Relaxed structures: HfTiO4

In HfTiO4, a fraction x of the Ti atoms was replaced by Zr. Every composition used one cell of 12 atoms with 2 of these sites, and the atoms and the lattice relaxed.

HfTiO4 (I-4m2), relaxed in PBEsol+U (SIESTA):
{"group": "I-4m2", "cell": {"a": 3.905, "c": 10.094}, "sites": [["Hf", "2a", 0, 0, 0], ["O", "4e", 0, 0, 0.2115], ["O", "4f", 0, 0.5, 0.0532], ["Ti", "2c", 0, 0.5, 0.25]]}

Hf2ZrTiO8 (C222), relaxed in PBEsol+U (SIESTA):
{"group": "C222", "cell": {"a": 5.584, "b": 10.329, "c": 5.591}, "sites": [["Hf", "4k", 0.25, 0.25, 0.7539], ["O", "4g", 0, 0.3028, 0], ["O", "4h", 0, 0.2039, 0.5], ["O", "8l", 0.2446, 0.4561, 0.7578], ["Ti", "2b", 0, 0.5, 0], ["Zr", "2d", 0, 0, 0.5]]}

HfZrO4 (I-4m2), relaxed in PBEsol+U (SIESTA):
{"group": "I-4m2", "cell": {"a": 3.992, "c": 10.595}, "sites": [["Hf", "2a", 0, 0, 0], ["O", "4e", 0, 0, 0.1999], ["O", "4f", 0, 0.5, 0.5468], ["Zr", "2d", 0, 0.5, 0.75]]}
